Computed properties of Sr2BaCd (P4mm)

This crystal was modelled from Sr2CaAl (P4mm) by replacing Ca by Ba, then replacing Al by Cd.

Structure relaxed by r2SCAN in our DFT code. Relaxed separately: the hybrid HSE06 (our DFT code), PBEsol (our DFT code) and the machine-learned potential SevenNet-0.

Computing times, on virtual CPUs of a shared AMD EPYC server
Method | k-points | One run
r2SCAN (our DFT code) | 9×9×4 | 69 s on 1 CPU
PBEsol (our DFT code) | 9×9×4 | 45 s on 1 CPU
r2SCAN+SOC (our DFT code) | 9×9×4 | 1.9 min on 1 CPU
MS1 (VASP) | 9×9×4 | not given
HSE06 (our DFT code) | 7×7×3 | 73 s on 2 CPUs
SevenNet-0 | n/a | under 1 s on 1 CPU
One run is the wall time to compute the 4-atom cell from scratch, at fixed geometry with those k-points, plus any analysis of its bands, orbitals and charges, which differs between methods.

The Fermi velocity is from interpolated bands, which at times puts it 10 to 20% too low. HSE06 tends to make a metal's bands too wide and its moments too large, so a GGA is often nearer to measurement. The density of states is a broadened average over interpolated bands, and can be 20% or more from the value at the Fermi level itself.

The crystal is tetragonal (P4mm). Its primitive cell in fractional coordinates:
a, b, c = 4.222, 4.222, 10.53 Å; α, β, γ = 90°, 90°, 90°
Cd 0.5 0.5 0.8312
Ba 0 0 0.6309
Sr 0 0 0.0032
Sr 0.5 0.5 0.3031

Property | r2SCAN | HSE06 | PBEsol | SevenNet-0
Formation energy (eV/atom) | −0.185 | −0.150 | −0.162 | −0.207
Volume per atom (Å³) | 46.93 | 47.84 | 43.71 | 46.39
Bulk modulus (GPa) | n/a | 15 | 16 | 15
Density of states at E_F (states/eV per atom) | 1.01 | 1.06 | 0.98 | n/a
Shear modulus (GPa) | n/a | n/a | 11 | 6
Debye temperature from elasticity (K) | n/a | n/a | 151 | 117
Highest phonon at Γ (cm⁻¹) | 98 | 97 | 100 | 85
Mean Fermi velocity (10⁵ m/s) | 3.1 | 2.3 | 3.0 | n/a

It has no band gap in r2SCAN. It has none in HSE06 either.

At 0 K, r2SCAN finds no imaginary vibration at the zone centre.